Relaxed structures: In2GaSb2Bi

A uniaxial stress strained In2GaSb2Bi along [001]. Positive strain is tensile. Indices refer to the conventional cell of the ordered crystal (Imm2). On the tetragonal axes of the simpler crystal in which Ga and In aren't told apart, [001] is of the type <001>. The atoms and the rest of the lattice relaxed, so that the only stress is the imposed one.

In2GaSb2Bi (Imm2), -1.5% uniaxial strain along [001], relaxed in PBEsol (VASP):
{"group": "Imm2", "cell": {"a": 4.597, "b": 4.615, "c": 18.964}, "sites": [["Bi", "2b", 0, 0.5, 0.2575], ["Ga", "2a", 0, 0, 0.3363], ["In", "2a", 0, 0, 0.6668], ["In", "2a", 0, 0, 0.9964], ["Sb", "2b", 0, 0.5, 0.5819], ["Sb", "2b", 0, 0.5, 0.9111]]}

In2GaSb2Bi (Imm2), -3% uniaxial strain along [001], relaxed in PBEsol (VASP):
{"group": "Imm2", "cell": {"a": 4.625, "b": 4.639, "c": 18.676}, "sites": [["Bi", "2a", 0, 0, 0.2575], ["Ga", "2b", 0, 0.5, 0.3363], ["In", "2b", 0, 0.5, 0.6669], ["In", "2b", 0, 0.5, 0.9964], ["Sb", "2a", 0, 0, 0.5819], ["Sb", "2a", 0, 0, 0.911]]}

In2GaSb2Bi (Imm2), -4.5% uniaxial strain along [001], relaxed in PBEsol (VASP):
{"group": "Imm2", "cell": {"a": 4.651, "b": 4.665, "c": 18.387}, "sites": [["Bi", "2a", 0, 0, 0.2577], ["Ga", "2b", 0, 0.5, 0.3363], ["In", "2b", 0, 0.5, 0.6669], ["In", "2b", 0, 0.5, 0.9964], ["Sb", "2a", 0, 0, 0.5818], ["Sb", "2a", 0, 0, 0.9109]]}

In2GaSb2Bi (Imm2), -4.5% uniaxial strain along [001], other dimensions held, relaxed in PBEsol (VASP):
{"group": "Imm2", "cell": {"a": 4.57, "b": 4.592, "c": 18.387}, "sites": [["Bi", "2a", 0, 0, 0.2578], ["Ga", "2b", 0, 0.5, 0.3363], ["In", "2b", 0, 0.5, 0.6669], ["In", "2b", 0, 0.5, 0.9963], ["Sb", "2a", 0, 0, 0.5819], ["Sb", "2a", 0, 0, 0.9108]]}
